Hexagonal Ti2Nb3N5 from first principles

The starting structure is that of NbN (P-6m2), with 2/5 of the Nb replaced by Ti in one ordered arrangement.

Structure relaxed by LDA in the program VASP. Relaxed separately: the machine-learned potential PET-MAD-S 1.6.

Computing times, on virtual CPUs of a shared server
Method | k-points | One run
LDA (VASP) | 14×14×3 | not given
rSCAN (GPAW) | 14×14×3 | 2.8 min on 8 CPUs
PET-MAD-S 1.6 | n/a | under 1 s on 1 CPU
One run is the wall time to compute the 10-atom cell from scratch, at fixed geometry with those k-points, plus any analysis of its bands, orbitals and charges, which differs between methods.

The density of states is a broadened average over interpolated bands, and can be 20% or more from the value at the Fermi level itself. The k-mesh alone can make changes of about 3% in the density of states, so its trend here is hardly resolved.

The crystal is hexagonal (P-6m2). Its primitive cell in extended XYZ format, in Å:
10
Lattice="2.8969 0 0 -1.4484 2.5088 0 0 0 13.8205" pbc="T T T"
N 0 1.673 12.405
N 0 1.673 1.416
N 0 1.673 4.23
N 0 1.673 6.91
N 0 1.673 9.59
Ti 1.448 0.836 5.597
Ti 1.448 0.836 8.223
Nb 1.448 0.836 0
Nb 1.448 0.836 2.849
Nb 1.448 0.836 10.971

Formation energy (eV/atom): LDA gives −1.687, PET-MAD-S 1.6 gives −1.522
Bulk modulus (GPa): PET-MAD-S 1.6 gives 242
Density of states within 0.4 eV of E_F (states/eV per atom): LDA gives 0.44

At 0 K, PET-MAD-S 1.6 finds no imaginary vibration in a supercell of 40 atoms.